Relaxed structures: SrLaGa8

Biaxial strain was applied to SrLaGa8 in the (001) plane. Positive strain is tensile. Indices refer to the conventional cell of the ordered crystal (C2/m). On the tetragonal axes of the simpler crystal in which Sr and La aren't told apart, (001) is of the type {101}. The atoms and the rest of the lattice relaxed, so that the only stress is the imposed one.

SrLaGa8 (C2/m), relaxed in r2SCAN (VASP):
{"group": "C2/m", "cell": {"a": 11.282, "b": 4.462, "c": 8.933, "beta": 113.28}, "sites": [["Ga", "4i", 0.1178, 0.5, 0.8105], ["Ga", "4i", 0.1223, 0.5, 0.3099], ["Ga", "4i", 0.2488, 0.5, 0.6274], ["Ga", "4i", 0.249, 0, 0.8771], ["La", "2a", 0, 0, 0], ["Sr", "2c", 0, 0, 0.5]]}

SrLaGa8 (C2/m), relaxed in PBEsol (GPAW):
{"group": "C2/m", "cell": {"a": 11.287, "b": 4.448, "c": 8.884, "beta": 113.16}, "sites": [["Ga", "4i", 0.1165, 0.5, 0.8099], ["Ga", "4i", 0.1223, 0.5, 0.3085], ["Ga", "4i", 0.2484, 0, 0.8779], ["Ga", "4i", 0.2486, 0.5, 0.6273], ["La", "2a", 0, 0, 0], ["Sr", "2c", 0, 0, 0.5]]}

SrLaGa8 (C2/m), +0.5% biaxial strain in the (001) plane, relaxed in r2SCAN (VASP):
{"group": "C2/m", "cell": {"a": 11.339, "b": 4.487, "c": 8.89, "beta": 113.3}, "sites": [["Ga", "4i", 0.1175, 0.5, 0.8102], ["Ga", "4i", 0.1224, 0.5, 0.3096], ["Ga", "4i", 0.2483, 0, 0.8769], ["Ga", "4i", 0.2493, 0.5, 0.6278], ["La", "2a", 0, 0, 0], ["Sr", "2c", 0, 0, 0.5]]}

SrLaGa8 (C2/m), +0.5% biaxial strain in the (001) plane, relaxed in PBEsol (GPAW):
{"group": "C2/m", "cell": {"a": 11.344, "b": 4.47, "c": 8.837, "beta": 113.18}, "sites": [["Ga", "4i", 0.116, 0.5, 0.8098], ["Ga", "4i", 0.1224, 0.5, 0.3082], ["Ga", "4i", 0.2474, 0, 0.8774], ["Ga", "4i", 0.2492, 0.5, 0.6281], ["La", "2a", 0, 0, 0], ["Sr", "2c", 0, 0, 0.5]]}

SrLaGa8 (C2/m), +1% biaxial strain in the (001) plane, relaxed in r2SCAN (VASP):
{"group": "C2/m", "cell": {"a": 11.395, "b": 4.509, "c": 8.837, "beta": 113.29}, "sites": [["Ga", "4i", 0.1169, 0.5, 0.8102], ["Ga", "4i", 0.1225, 0.5, 0.3093], ["Ga", "4i", 0.2471, 0, 0.8763], ["Ga", "4i", 0.2498, 0.5, 0.6286], ["La", "2a", 0, 0, 0], ["Sr", "2c", 0, 0, 0.5]]}

SrLaGa8 (C2/m), +1% biaxial strain in the (001) plane, relaxed in PBEsol (GPAW):
{"group": "C2/m", "cell": {"a": 11.4, "b": 4.492, "c": 8.779, "beta": 113.16}, "sites": [["Ga", "4i", 0.1156, 0.5, 0.8099], ["Ga", "4i", 0.1224, 0.5, 0.3081], ["Ga", "4i", 0.2462, 0, 0.8767], ["Ga", "4i", 0.2499, 0, 0.3709], ["La", "2a", 0, 0, 0], ["Sr", "2c", 0, 0, 0.5]]}

SrLaGa8 (C2/m), +1.5% biaxial strain in the (001) plane, relaxed in r2SCAN (VASP):
{"group": "C2/m", "cell": {"a": 11.452, "b": 4.532, "c": 8.775, "beta": 113.26}, "sites": [["Ga", "4i", 0.1166, 0.5, 0.8102], ["Ga", "4i", 0.1223, 0.5, 0.309], ["Ga", "4i", 0.2459, 0, 0.8754], ["Ga", "4i", 0.2491, 0, 0.3707], ["La", "2a", 0, 0, 0], ["Sr", "2c", 0, 0, 0.5]]}

SrLaGa8 (C2/m), +1.5% biaxial strain in the (001) plane, relaxed in PBEsol (GPAW):
{"group": "C2/m", "cell": {"a": 11.457, "b": 4.514, "c": 8.707, "beta": 113.05}, "sites": [["Ga", "4i", 0.1152, 0.5, 0.8103], ["Ga", "4i", 0.1223, 0.5, 0.3084], ["Ga", "4i", 0.2447, 0, 0.8753], ["Ga", "4i", 0.2485, 0, 0.3696], ["La", "2a", 0, 0, 0], ["Sr", "2c", 0, 0, 0.5]]}

SrLaGa8 (C2/m), +1.5% biaxial strain in the (001) plane, other dimensions held, relaxed in r2SCAN (VASP):
{"group": "C2/m", "cell": {"a": 11.452, "b": 4.532, "c": 8.948, "beta": 113.56}, "sites": [["Ga", "4i", 0.1172, 0.5, 0.8105], ["Ga", "4i", 0.123, 0.5, 0.3096], ["Ga", "4i", 0.2478, 0, 0.8768], ["Ga", "4i", 0.2493, 0.5, 0.6287], ["La", "2a", 0, 0, 0], ["Sr", "2c", 0, 0, 0.5]]}

SrLaGa8 (C2/m), +1.5% biaxial strain in the (001) plane, other dimensions held, relaxed in PBEsol (GPAW):
{"group": "C2/m", "cell": {"a": 11.457, "b": 4.514, "c": 8.904, "beta": 113.46}, "sites": [["Ga", "4i", 0.1158, 0.5, 0.8101], ["Ga", "4i", 0.1231, 0.5, 0.3081], ["Ga", "4i", 0.2469, 0, 0.8773], ["Ga", "4i", 0.2491, 0.5, 0.6289], ["La", "2a", 0, 0, 0], ["Sr", "2c", 0, 0, 0.5]]}
